Relaxed structures: SrFe2PbO6

Hydrostatic pressure was applied to SrFe2PbO6. The atoms and the lattice relaxed at each pressure.

SrFe2PbO6 (P4/mmm), spin-polarized, unstable to distortion according to a learned potential, relaxed in LDA (VASP):
{"group": "P4/mmm", "cell": {"a": 3.765, "c": 7.53}, "sites": [["Fe", "2g", 0, 0, 0.2521], ["O", "1a", 0, 0, 0], ["O", "1b", 0, 0, 0.5], ["O", "4i", 0, 0.5, 0.2531], ["Pb", "1c", 0.5, 0.5, 0], ["Sr", "1d", 0.5, 0.5, 0.5]]}

SrFe2PbO6 (P4/mmm), at 2 GPa, spin-polarized, relaxed in LDA (VASP):
{"group": "P4/mmm", "cell": {"a": 3.752, "c": 7.502}, "sites": [["Fe", "2g", 0, 0, 0.2521], ["O", "1a", 0, 0, 0], ["O", "1b", 0, 0, 0.5], ["O", "4i", 0, 0.5, 0.253], ["Pb", "1c", 0.5, 0.5, 0], ["Sr", "1d", 0.5, 0.5, 0.5]]}

SrFe2PbO6 (P4/mmm), at 4 GPa, spin-polarized, relaxed in LDA (VASP):
{"group": "P4/mmm", "cell": {"a": 3.739, "c": 7.473}, "sites": [["Fe", "2g", 0, 0, 0.2522], ["O", "1a", 0, 0, 0], ["O", "1b", 0, 0, 0.5], ["O", "4i", 0, 0.5, 0.253], ["Pb", "1c", 0.5, 0.5, 0], ["Sr", "1d", 0.5, 0.5, 0.5]]}

SrFe2PbO6 (P4/mmm), at 8 GPa, spin-polarized, relaxed in LDA (VASP):
{"group": "P4/mmm", "cell": {"a": 3.711, "c": 7.426}, "sites": [["Fe", "2g", 0, 0, 0.2525], ["O", "1a", 0, 0, 0], ["O", "1b", 0, 0, 0.5], ["O", "4i", 0, 0.5, 0.2526], ["Pb", "1c", 0.5, 0.5, 0], ["Sr", "1d", 0.5, 0.5, 0.5]]}
